Crystal record: WNi12Zn3 (P4/mmm)

The starting structure is a calculated one from the Alexandria database (agm005896175).

How was it computed?
Our DFT code relaxed the cell in r2SCAN, with our DFT code's soft PAW datasets, plane waves to 500 eV, Gaussian smearing of 0.1 eV. That geometry also served for PBEsol+SOC (VASP). A copy was also relaxed with PBEsol (our DFT code).

Computing times, on virtual CPUs of a shared AMD EPYC server
Method | k-points | One run
r2SCAN (our DFT code) | 8×8×2 | 94 s on 8 CPUs
r2SCAN (VASP) | 8×8×2 | not given
PBEsol (our DFT code) | 8×8×2 | 76 s on 2 CPUs
PBEsol+SOC (VASP) | 8×8×2 | not given
v2-sregTM (VASP) | 8×8×2 | not given
r2SCAN (our DFT code, second run) | 8×8×2 | 64 s on 2 CPUs
HSEsol (our DFT code) | 8×8×2 | 98 s on 16 CPUs
HSE06 (our DFT code) | 8×8×2 | 2.9 min on 16 CPUs
PBEsol+DMFT (w2dynamics) | 10×10×2 | not given
One run is the wall time to compute the 16-atom cell from scratch, at fixed geometry with those k-points, plus any analysis of its bands, orbitals and charges, which differs between methods. DMFT's k-points and times are for primitive cells, which can have fewer atoms, and one run covers its bands and all the iterations of its loop.

r2SCAN tends to overstate a metal's moments. The density of states is a broadened average over interpolated bands, and can be 20% or more from the value at the Fermi level itself. The spins were started parallel, and another order may lie lower. The k-mesh alone can make changes of about 3% in the density of states, so its trend here is hardly resolved.

Where are the atoms?
The crystal is tetragonal (P4/mmm). Its primitive cell in POSCAR format:
WNi12Zn3
1.0
3.5554 0 0
0 3.5554 0
0 0 14.1177
Ni Zn W
12 3 1
Direct
0.5 0.5 0
0.5 0.5 0.5
0.5 0.5 0.2511
0.5 0.5 0.7489
0 0.5 0.1251
0 0.5 0.8749
0.5 0 0.1251
0.5 0 0.8749
0 0.5 0.3757
0 0.5 0.6243
0.5 0 0.3757
0.5 0 0.6243
0 0 0.5
0 0 0.2531
0 0 0.7469
0 0 0

What does the calculation predict?
Property | Method and value
Formation energy (eV/atom) | r2SCAN gives −0.112, PBEsol gives −0.149
Bulk modulus (GPa) | PBEsol gives 214
Density of states within 0.4 eV of E_F (states/eV per atom) | r2SCAN gives 0.69, PBEsol gives 0.99, PBEsol+SOC gives 1.01
Shear modulus (GPa) | PBEsol gives 94

The hybrid HSEsol in our DFT code disagrees on the density of states within 0.4 eV of E_F, giving 0.29 states/eV per atom. The hybrid HSE06 in our DFT code disagrees on the density of states within 0.4 eV of E_F, giving 0.30 states/eV per atom.

What is known of its stability?
At 0 K, PBEsol finds no imaginary vibration at the zone centre.